Relaxed structures: Rh2CuAgAl8

One point defect at a time was put into Rh2CuAgAl8: Cu-on-Al antisite (site 2 of 4); O interstitial. The perfect cell has 24 atoms. Its lattice was held, and the atoms relaxed.

Rh2CuAgAl8 (P-1), relaxed in r2SCAN:
{"group": "P-1", "cell": {"a": 4.669, "b": 6.296, "c": 6.932, "alpha": 63.71, "beta": 74.49, "gamma": 77.45}, "sites": [["Ag", "1a", 0, 0, 0], ["Al", "2i", 0.0686, 0.827, 0.4258], ["Al", "2i", 0.1842, 0.6535, 0.8347], ["Al", "2i", 0.3421, 0.3284, 0.6612], ["Al", "2i", 0.4127, 0.1777, 0.0918], ["Cu", "1f", 0.5, 0, 0.5], ["Rh", "2i", 0.2427, 0.5013, 0.2578]]}

Rh2CuAgAl8 (P-1), relaxed in PBEsol:
{"group": "P-1", "cell": {"a": 4.656, "b": 6.317, "c": 6.896, "alpha": 64.23, "beta": 74.13, "gamma": 77.73}, "sites": [["Ag", "1a", 0, 0, 0], ["Al", "2i", 0.0689, 0.8277, 0.425], ["Al", "2i", 0.1856, 0.6526, 0.8355], ["Al", "2i", 0.3416, 0.3279, 0.6613], ["Al", "2i", 0.4135, 0.1787, 0.091], ["Cu", "1f", 0.5, 0, 0.5], ["Rh", "2i", 0.2401, 0.5017, 0.2596]]}

A neutral Cu-on-Al antisite (site 2 of 4) in Rh2CuAgAl8 (P-1), 24-atom cell, relaxed in r2SCAN:
24
Lattice="-2.0663 -3.6117 5.5994 2.0654 -3.6368 -5.6161 6.5388 0.0137 5.6084" pbc="T T T"
Rh 1.16 -3.588 -2.845
Al 3.59 -3.574 -1.933
Al 1.711 -5.311 -0.963
Al 6.051 -3.539 -0.958
Al 1.713 -1.94 -0.932
Al 2.736 -3.521 1.102
Cu 5.129 -3.549 1.748
Al 0.755 -5.338 1.808
Al 0.697 -1.898 1.93
Rh 3.24 -5.51 2.772
Rh 3.225 -1.715 2.901
Al 5.827 -5.266 3.558
Al 5.776 -1.978 3.661
Al 1.475 -3.684 3.755
Al 3.957 -3.699 4.574
Cu 2.239 -5.393 5.558
Cu 6.466 -3.608 5.633
Ag 2.22 -1.827 5.616
Al 4.755 -5.398 6.607
Al 0.485 -3.712 6.562
Al 4.763 -1.813 6.613
Al 2.941 -3.666 7.548
Rh 5.48 -3.653 8.442
Ag 4.469 -3.6 11.17

A neutral Cu-on-Al antisite (site 2 of 4) in Rh2CuAgAl8 (P-1), 24-atom cell, relaxed in PBEsol:
24
Lattice="-2.0821 -3.5769 5.6526 2.0848 -3.6113 -5.6743 6.5088 0.0141 5.6325" pbc="T T T"
Rh 1.172 -3.526 -2.868
Al 3.587 -3.541 -1.96
Al 1.708 -5.272 -0.992
Al 6.052 -3.522 -0.994
Al 1.709 -1.925 -0.926
Al 2.744 -3.491 1.126
Al 0.753 -5.296 1.801
Cu 5.112 -3.523 1.755
Al 0.68 -1.878 1.951
Rh 3.23 -5.491 2.777
Rh 3.209 -1.673 2.917
Al 5.813 -5.222 3.556
Al 5.758 -1.959 3.665
Al 1.463 -3.658 3.776
Al 3.938 -3.66 4.585
Cu 2.225 -5.346 5.588
Ag 2.199 -1.806 5.649
Cu 6.42 -3.571 5.664
Al 4.722 -5.369 6.63
Al 0.468 -3.673 6.609
Al 4.731 -1.774 6.677
Al 2.916 -3.633 7.587
Rh 5.445 -3.664 8.476
Ag 4.427 -3.566 11.24

A neutral O interstitial in Rh2CuAgAl8 (P-1), 24-atom cell, relaxed in r2SCAN:
25
Lattice="-2.0663 -3.6117 5.5994 2.0654 -3.6368 -5.6161 6.5388 0.0137 5.6084" pbc="T T T"
Al 3.543 -3.547 -1.972
Al 1.726 -5.372 -1.07
Al 5.957 -3.454 -1.023
Al 1.69 -1.83 -0.973
Ag 4.238 -5.366 -0.042
Cu 4.188 -1.788 -0.008
Cu 0.233 -3.827 0.052
Al 2.514 -3.53 0.95
Al 4.979 -3.522 1.831
Al 0.7 -5.365 1.872
Al 0.678 -1.809 1.873
Rh 3.224 -5.324 2.75
Rh 7.489 -3.503 2.789
Rh 3.195 -1.777 2.756
Al 5.807 -5.375 3.64
Al 1.42 -3.612 3.719
Al 5.737 -1.76 3.678
Al 3.81 -3.729 4.607
O 5.162 -2.672 5.145
Ag 6.517 -7.17 5.584
Al 4.751 -5.367 6.588
Al 0.457 -3.617 6.568
Al 4.739 -1.748 6.656
Al 2.872 -3.595 7.511
Rh 5.44 -3.581 8.389

A neutral O interstitial in Rh2CuAgAl8 (P-1), 24-atom cell, relaxed in PBEsol:
25
Lattice="-2.0821 -3.5769 5.6526 2.0848 -3.6113 -5.6743 6.5088 0.0141 5.6325" pbc="T T T"
Al 3.556 -3.522 -2.008
Al 1.731 -5.334 -1.105
Al 5.958 -3.441 -1.059
Al 1.686 -1.816 -0.982
Ag 4.234 -5.322 -0.061
Cu 0.251 -3.806 0.039
Cu 4.186 -1.773 -0.022
Al 2.513 -3.511 0.948
Al 4.964 -3.492 1.833
Al 0.685 -5.322 1.884
Al 0.663 -1.794 1.877
Rh 3.21 -5.269 2.766
Rh 7.47 -3.465 2.79
Rh 3.181 -1.775 2.768
Al 5.791 -5.325 3.644
Al 1.4 -3.58 3.738
Al 5.714 -1.741 3.694
Al 3.772 -3.685 4.625
O 5.159 -2.671 5.18
Ag 6.488 -7.099 5.601
Al 4.72 -5.317 6.62
Al 0.434 -3.574 6.627
Al 4.707 -1.722 6.69
Al 2.839 -3.551 7.563
Rh 5.404 -3.56 8.439
